Relaxed structures: CaCO3

In CaCO3, one C atom in 8 was replaced by B or Si. All runs used one cell of 40 atoms, in which the atoms and the lattice relaxed.

CaCO3 (R-3c), relaxed in r2SCAN+D3(BJ)-ATM:
{"group": "R-3c", "cell": {"a": 4.996, "c": 16.872}, "sites": [["C", "6a", 0, 0, 0.25], ["Ca", "6b", 0, 0, 0], ["O", "18e", 0, 0.2573, 0.75]]}

B substituting for C in CaCO3 (R-3c), 1 in 8, spin-polarized, relaxed in HSE06:
{"group": "R32", "cell": {"a": 10.02, "c": 17.205}, "sites": [["B", "3a", 0, 0, 0], ["C", "3b", 0, 0, 0.5], ["C", "9d", 0, 0.5039, 0], ["C", "9e", 0, 0.5023, 0.5], ["Ca", "6c", 0, 0, 0.2496], ["Ca", "18f", 0.0025, 0.4987, 0.2494], ["O", "9d", 0, 0.1346, 0], ["O", "9d", 0, 0.6317, 0], ["O", "9e", 0, 0.3744, 0.5], ["O", "9e", 0, 0.8723, 0.5], ["O", "18f", 0.0367, 0.8312, 0.8332], ["O", "18f", 0.0428, 0.2054, 0.334]]}

B substituting for C in CaCO3 (R-3c), 1 in 8, spin-polarized, relaxed in PBEsol:
{"group": "R32", "cell": {"a": 9.991, "c": 16.948}, "sites": [["B", "3a", 0, 0, 0], ["C", "3b", 0, 0, 0.5], ["C", "9d", 0, 0.5035, 0], ["C", "9e", 0, 0.5025, 0.5], ["Ca", "6c", 0, 0, 0.2498], ["Ca", "18f", 0.0002, 0.4974, 0.7501], ["O", "9d", 0, 0.1366, 0], ["O", "9d", 0, 0.6326, 0], ["O", "9e", 0, 0.3733, 0.5], ["O", "9e", 0, 0.871, 0.5], ["O", "18f", 0.0351, 0.8309, 0.8322], ["O", "18f", 0.0412, 0.2041, 0.334]]}

B substituting for C in CaCO3 (R-3c), 1 in 8, spin-polarized, relaxed in r2SCAN:
{"group": "R32", "cell": {"a": 10.016, "c": 17.034}, "sites": [["B", "3a", 0, 0, 0], ["C", "3b", 0, 0, 0.5], ["C", "9d", 0, 0.5042, 0], ["C", "9e", 0, 0.503, 0.5], ["Ca", "6c", 0, 0, 0.2497], ["Ca", "18f", 0.0015, 0.4979, 0.2497], ["O", "9d", 0, 0.1353, 0], ["O", "9d", 0, 0.6327, 0], ["O", "9e", 0, 0.3744, 0.5], ["O", "9e", 0, 0.8717, 0.5], ["O", "18f", 0.0354, 0.8304, 0.8326], ["O", "18f", 0.0426, 0.2048, 0.3341]]}

B substituting for C in CaCO3 (R-3c), 1 in 8, spin-polarized, relaxed in r2SCAN+D3(BJ)-ATM:
{"group": "R32", "cell": {"a": 10.002, "c": 16.927}, "sites": [["B", "3b", 0, 0, 0.5], ["C", "3a", 0, 0, 0], ["C", "9d", 0, 0.5028, 0], ["C", "9e", 0, 0.5043, 0.5], ["Ca", "6c", 0, 0, 0.2505], ["Ca", "18f", 0.0017, 0.4979, 0.7497], ["O", "9d", 0, 0.3742, 0], ["O", "9d", 0, 0.8716, 0], ["O", "9e", 0, 0.1354, 0.5], ["O", "9e", 0, 0.6329, 0.5], ["O", "18f", 0.0354, 0.8306, 0.3328], ["O", "18f", 0.0425, 0.2047, 0.8341]]}

Si substituting for C in CaCO3 (R-3c), 1 in 8, relaxed in HSE06:
{"group": "R32", "cell": {"a": 10.114, "c": 17.078}, "sites": [["C", "3b", 0, 0, 0.5], ["C", "9d", 0, 0.5096, 0], ["C", "9e", 0, 0.5037, 0.5], ["Ca", "6c", 0, 0, 0.2481], ["Ca", "18f", 0.0095, 0.4991, 0.2503], ["O", "9d", 0, 0.154, 0], ["O", "9d", 0, 0.6361, 0], ["O", "9e", 0, 0.377, 0.5], ["O", "9e", 0, 0.8736, 0.5], ["O", "18f", 0.0361, 0.8298, 0.8351], ["O", "18f", 0.0499, 0.2062, 0.334], ["Si", "3a", 0, 0, 0]]}

Si substituting for C in CaCO3 (R-3c), 1 in 8, relaxed in PBEsol:
{"group": "R32", "cell": {"a": 10.092, "c": 16.804}, "sites": [["C", "3b", 0, 0, 0.5], ["C", "9d", 0, 0.5099, 0], ["C", "9e", 0, 0.5041, 0.5], ["Ca", "6c", 0, 0, 0.2479], ["Ca", "18f", 0.0096, 0.4991, 0.2503], ["O", "9d", 0, 0.1555, 0], ["O", "9d", 0, 0.6376, 0], ["O", "9e", 0, 0.3762, 0.5], ["O", "9e", 0, 0.8724, 0.5], ["O", "18f", 0.0344, 0.8293, 0.8353], ["O", "18f", 0.0489, 0.2049, 0.334], ["Si", "3a", 0, 0, 0]]}

Si substituting for C in CaCO3 (R-3c), 1 in 8, relaxed in r2SCAN:
{"group": "R32", "cell": {"a": 10.11, "c": 16.898}, "sites": [["C", "3b", 0, 0, 0.5], ["C", "9d", 0, 0.5104, 0], ["C", "9e", 0, 0.5046, 0.5], ["Ca", "6c", 0, 0, 0.2479], ["Ca", "18f", 0.0098, 0.4989, 0.2503], ["O", "9d", 0, 0.1543, 0], ["O", "9d", 0, 0.6375, 0], ["O", "9e", 0, 0.3773, 0.5], ["O", "9e", 0, 0.873, 0.5], ["O", "18f", 0.0346, 0.8288, 0.8351], ["O", "18f", 0.05, 0.2055, 0.334], ["Si", "3a", 0, 0, 0]]}

Si substituting for C in CaCO3 (R-3c), 1 in 8, relaxed in r2SCAN+D3(BJ)-ATM:
{"group": "R32", "cell": {"a": 10.094, "c": 16.802}, "sites": [["C", "3b", 0, 0, 0.5], ["C", "9d", 0, 0.5105, 0], ["C", "9e", 0, 0.5048, 0.5], ["Ca", "6c", 0, 0, 0.2478], ["Ca", "18f", 0.0099, 0.4988, 0.2503], ["O", "9d", 0, 0.1545, 0], ["O", "9d", 0, 0.6378, 0], ["O", "9e", 0, 0.3773, 0.5], ["O", "9e", 0, 0.8729, 0.5], ["O", "18f", 0.0342, 0.8286, 0.8351], ["O", "18f", 0.05, 0.2054, 0.334], ["Si", "3a", 0, 0, 0]]}
